Crystal record: Y4AlGaSn4 (Pmmm)

Y4AlGaSn4 was derived from Y2GaGe2 (Immm) by replacing Ge by Sn, then making a 1 + 1 superlattice of Ga and Al (100) planes (on the ordered crystal's own axes).

r2SCAN: meta-GGA DFT (our DFT code), gave the structure
HSE06: hybrid DFT (our DFT code), at the r2SCAN geometry
PBEsol: plane-wave DFT (our DFT code), relaxed for itself
PET-OMat-S: machine-learned potential, relaxed for itself

Computing times, on virtual CPUs of a shared AMD EPYC server
Method | k-points | One run
r2SCAN (our DFT code) | 9×5×4 | 2 min on 1 CPU
r2SCAN (VASP) | 9×5×4 | not given
PBEsol (our DFT code) | 9×5×4 | 1.9 min on 1 CPU
r2SCAN+D3(BJ) (our DFT code) | 9×5×4 | 65 s on 1 CPU
MS0 (VASP) | 9×5×4 | not given
HSE06 (our DFT code) | 9×5×4 | 2.8 min on 8 CPUs
HISS (our DFT code) | 9×5×4 | 3.1 min on 8 CPUs
PET-OMat-S | n/a | under 1 s on 1 CPU
One run is the wall time to compute the 10-atom cell from scratch, at fixed geometry with those k-points, plus any analysis of its bands, orbitals and charges, which differs between methods.

HSE06 tends to make a metal's bands too wide and its moments too large, so a GGA is often nearer to measurement. The density of states is a broadened average over interpolated bands, and can be 20% or more from the value at the Fermi level itself.

The crystal is orthorhombic (Pmmm). Its primitive cell in fractional coordinates:
a, b, c = 4.202, 6.771, 8.964 Å; α, β, γ = 90°, 90°, 90°
Al 0 0.5 0.5
Ga 0.5 0 0
Sn 0 0.2857 0
Sn 0.5 0.7834 0.5
Sn 0.5 0.2166 0.5
Sn 0 0.7143 0
Y 0 0 0.2783
Y 0.5 0.5 0.7793
Y 0 0 0.7217
Y 0.5 0.5 0.2207

Property | r2SCAN | HSE06 | PBEsol | PET-OMat-S
Formation energy (eV/atom) | −0.670 | n/a | −0.663 | −0.583
Volume per atom (Å³) | 25.51 | n/a | 24.71 | 25.73
Bulk modulus (GPa) | n/a | n/a | n/a | 62
Density of states within 0.4 eV of E_F (states/eV per atom) | 0.44 | 0.38 | 0.49 | n/a

It has no band gap in r2SCAN. It has none in HSE06 or HISS either.

At 0 K, PET-OMat-S finds a vibration that is very soft or unstable.